ZnIn2O2Se2 (C2)

This crystal was modelled from ZnIn2S2Se2 (C2) by replacing S by O.

We optimised the atoms and lattice with plane-wave HSE06 in our DFT code, keeping the symmetry. We then ran PBEsol+U (VASP; U = 5 eV on Zn d) on the result. For comparison we relaxed it with r2SCAN (our DFT code) and the machine-learned potential SevenNet-0.

Computing times, on virtual CPUs of a shared AMD EPYC server
Method | k-points | One run
HSE06 (our DFT code) | 8×8×10 | 2.5 min on 12 CPUs
HSE06 (VASP) | 3×3×3 | not given
r2SCAN (our DFT code) | 8×8×10 | 4.3 min on 1 CPU
PBEsol+U (VASP) | 8×8×10 | not given
SevenNet-0 | n/a | under 1 s on 1 CPU
One run is the wall time to compute the 7-atom cell from scratch, at fixed geometry with those k-points, plus any analysis of its bands, orbitals and charges, which differs between methods. Semilocal runs correct the energies, forces and stresses of HSE06 (VASP) for a coarse k-mesh, and a single run's time leaves them out.

The density of states is a broadened average over interpolated bands, and can be 20% or more from the value at the Fermi level itself.

The crystal is monoclinic (C2). Its primitive cell in fractional coordinates:
a, b, c = 6.341, 6.341, 5.41 Å; α, β, γ = 112.32°, 112.32°, 110.37°
O 0.8995 0.687 0.0814
O 0.313 0.1005 0.9186
Zn 0.0242 0.9758 0
Se 0.0815 0.3393 0.4744
Se 0.6607 0.9185 0.5256
In 0.5101 0.4899 0
In 0.2234 0.7766 0.5

Property | Method and value
Band gap (eV) | HSE06 gives 0.63, r2SCAN gives 0.17, PBEsol+U gives 0.00
Formation energy (eV/atom) | HSE06 gives −0.967, r2SCAN gives −1.049, SevenNet-0 gives −0.916
Volume per atom (Å³) | HSE06 gives 21.76, r2SCAN gives 21.52, SevenNet-0 gives 22.87
Bulk modulus (GPa) | SevenNet-0 gives 48
Density of states at E_F (states/eV per atom) | PBEsol+U gives 0.08
Shear modulus (GPa) | SevenNet-0 gives 14
Debye temperature from elasticity (K) | SevenNet-0 gives 195
Highest phonon at Γ (cm⁻¹) | SevenNet-0 gives 437

In HSE06 the gap is indirect.

At 0 K, PBEsol in our DFT code finds no imaginary vibration at the zone centre.